Relaxed structures: Hf4ZrC5

One point defect at a time was put into Hf4ZrC5: C vacancy (site 1 of 3); Hf vacancy (site 1 of 2); Zr-on-Hf antisite (site 2 of 2). The perfect cell has 30 atoms. Its lattice was held, and the atoms relaxed.

A neutral C vacancy (site 1 of 3) in Hf4ZrC5 (R-3m), 30-atom cell, relaxed in PBE (VASP):
29
Lattice="-4.9427 -2.8537 0 4.9427 -2.8537 0 1.6476 0.9512 13.4518" pbc="T T T"
Hf -3.295 -1.902 1.341
Hf -0.002 -1.9 1.341
Hf 3.296 -1.905 1.341
C 0 -3.804 2.685
C -1.648 -0.952 2.685
C 1.648 -0.952 2.685
Hf -1.648 -2.854 3.976
Hf 1.647 -2.854 3.976
Hf 0 0 4.01
C -3.285 -1.897 5.38
C 0 -1.915 5.38
C 3.285 -1.896 5.38
Zr -0.001 -3.723 6.664
Zr -1.72 -0.993 6.665
Zr 1.718 -0.993 6.664
C -1.648 -2.853 8.099
C 1.648 -2.854 8.099
Hf 0.001 -1.99 9.492
Hf -3.218 -1.858 9.491
Hf 3.22 -1.858 9.492
C 0 -3.799 10.745
C -1.652 -0.954 10.745
C 1.653 -0.954 10.745
Hf 0.001 0 12.12
Hf -1.647 -2.853 12.16
Hf 1.648 -2.853 12.16
C -3.294 -1.902 13.445
C 0 -1.904 13.445
C 3.294 -1.901 13.445

A neutral Hf vacancy (site 1 of 2) in Hf4ZrC5 (R-3m), 30-atom cell, relaxed in PBE (VASP):
29
Lattice="-4.9427 -2.8537 0 4.9427 -2.8537 0 1.6476 0.9512 13.4518" pbc="T T T"
C 1.648 -2.854 0.019
C 4.942 -2.853 0.019
Hf 1.631 -4.747 1.328
Hf 0.016 -1.893 1.339
Hf 3.295 -1.922 1.328
C -0.001 -3.804 2.678
C -1.647 -0.952 2.678
C 1.648 -0.951 2.678
Hf -1.662 -2.862 4.02
Hf 1.662 -2.862 4.033
Hf 4.943 -2.836 4.033
C 1.647 -4.755 5.334
C 3.295 -1.904 5.334
C 0.002 -1.902 5.382
Zr 0 -3.781 6.766
Zr -1.627 -0.963 6.766
Zr 1.627 -0.963 6.765
C -1.749 -2.912 8.044
C 1.749 -2.912 8.045
C 4.942 -2.737 8.045
Hf -3.295 -1.902 9.436
Hf 3.295 -1.903 9.436
C 0 -3.912 10.826
C 3.202 -3.751 10.826
C 1.741 -0.898 10.827
Hf -1.623 -2.839 12.073
Hf 1.622 -2.839 12.073
Hf 0 -0.03 12.073
C -0.001 -1.903 13.418

A neutral Zr-on-Hf antisite (site 2 of 2) in Hf4ZrC5 (R-3m), 30-atom cell, relaxed in PBE (VASP):
30
Lattice="-4.9427 -2.8537 0 4.9427 -2.8537 0 1.6476 0.9512 13.4518" pbc="T T T"
Hf -3.295 -1.902 1.34
Zr 0 -1.902 1.34
Hf 3.295 -1.902 1.34
C 0 -3.815 2.688
C 3.286 -3.8 2.688
C 1.657 -0.946 2.688
Hf -1.647 -2.853 4.025
Hf 1.647 -2.853 4.025
Hf 0 -0.001 4.025
C -3.295 -1.902 5.357
C 0 -1.902 5.356
C 3.295 -1.902 5.357
Zr 0 -3.805 6.728
Zr -1.648 -0.951 6.728
Zr 1.648 -0.951 6.728
C -1.648 -2.854 8.099
C 1.648 -2.854 8.099
C 0 0 8.099
Hf -3.295 -1.902 9.431
Hf 0 -1.903 9.431
Hf 3.296 -1.903 9.431
C 0 -3.805 10.769
C -1.648 -0.951 10.769
C 1.648 -0.951 10.77
Hf -1.648 -2.854 12.106
Hf 1.648 -2.853 12.106
Hf 0.001 0 12.106
C 1.648 -4.746 13.443
C -0.009 -1.908 13.443
C 3.304 -1.908 13.443
